Crystal record: Pb5ZrCr4O15 (Cmm2)

The starting structure is that of Pb5ZrTi4O15 (Cmm2), with Ti replaced by Cr.

VASP relaxed the atoms and the lattice in PBE+U, with PBE PAW potentials (O, Cr_pv, Zr_sv, Pb_d), a 520 eV cutoff, Gaussian smearing of 0.05 eV, U = 3.7 eV on Cr d and 5×4×4 k-points along the computed cell's own vectors. r2SCAN was run once at that geometry, with no U, from the same starting spins. Its potential for Cr has the 3p shell in the core. The spins are collinear and spin–orbit coupling is left out, so no moment has an orbital part. An atom's moment is the part within a sphere round it, so the atoms' moments needn't add up to the cell's. In a test, such moments on V to Ni lay typically 0.2 to 0.4 μB from measured ordered moments. In a test, a search of spin orders like the one below ended with antiparallel spins for three in four known antiferromagnets, and with parallel ones for seven in eight ferromagnets.

Computing times, on virtual CPUs of a shared Intel Xeon server
Method | k-points | Work | Runs | Total CPU time
PBE+U (VASP) | 5×4×4 | 1 cell of 25 atoms, relaxed | 18 | 22 h
r2SCAN (VASP) | 5×4×4 | 1 cell of 25 atoms, fixed geometry | 1 | 2.1 h
A total includes any relaxation, mostly from another method's geometry, and further runs for band edges, spin states, other properties or references, whose cells and meshes can differ.

The PBE+U formation energy is against the pure elements, each relaxed by the same method but with no U on Cr. It includes the fitted corrections of Wang et al. (2021) that the Materials Project uses: −0.687 eV for each O and −1.999 eV for each Cr. In a test on known compounds, such values lay typically 0.05 eV per atom from measured enthalpies, and over 0.18 in one case of ten. It doesn't show whether the crystal is stable against other compounds.

Property | Method and value
Net spin moment of the 25-atom cell | PBE+U gives 0.00 μB, r2SCAN gives 0.02 μB
Formation energy | PBE+U gives −1.979 eV/atom
Volume | PBE+U gives 13.21 Å³ per atom

In PBE+U the state given has antiparallel spins that cancel, and a gap at the computed k-points. Its spins started with sizes of 4 μB on Cr. The crystal was first relaxed from a start with parallel spins, and two other patterns of signs were then tried at that geometry. The lower lay 4 meV per atom of Cr below the first state, so it was relaxed in its turn and is the one given. The first had parallel spins, with a net moment of 8.00 μB for this cell. So small a difference leaves the true order open. The relaxation kept the symmetry of the atoms and their starting spins. Any distortions of under 0.02 Å were then averaged out.

The crystal is orthorhombic (Cmm2). Its 25-atom cell in extended XYZ format, in Å:
25
Lattice="0 0 -4.2381 -5.5849 0 0 -2.7925 13.9507 0" pbc="T T T"
O -4.119 9.869 -2.617
O -4.259 4.081 -2.617
O -1.396 6.975 -2.545
O -7.086 12.474 -2.668
O -1.292 1.476 -2.668
O -4.189 6.975 -2.545
O -4.293 1.476 -2.668
O -1.326 4.081 -2.617
O -7.051 9.869 -2.617
O -4.084 12.474 -2.668
O -5.585 8.435 -0.345
O -5.585 2.79 -0.601
O -2.792 5.516 -0.345
O -2.792 11.161 -0.601
O -2.792 0 -0.399
Cr -2.792 11.123 -2.231
Cr -5.585 2.828 -2.231
Cr -2.792 5.581 -2.374
Cr -5.585 8.37 -2.374
Zr -2.792 0 -2.384
Pb -5.585 10.901 -0.011
Pb 0 0 -4.219
Pb -2.792 3.049 -0.011
Pb -5.585 5.797 -4.23
Pb -2.792 8.153 -4.23

Spin moments in μB, in the same order of atoms:
PBE+U: −0.01 0.01 0.00 −0.02 0.02 0.00 0.02 0.01 −0.01 −0.02 0.01 0.13 −0.01 −0.13 0.00 1.18 −1.18 2.90 −2.90 0.00 0.00 0.00 0.00 0.00 0.00
r2SCAN: 0.00 0.00 0.00 −0.01 0.01 0.00 0.01 0.00 0.00 −0.01 −0.01 0.13 0.01 −0.13 0.00 1.10 −1.10 2.80 −2.80 0.00 0.00 0.00 0.00 0.00 0.00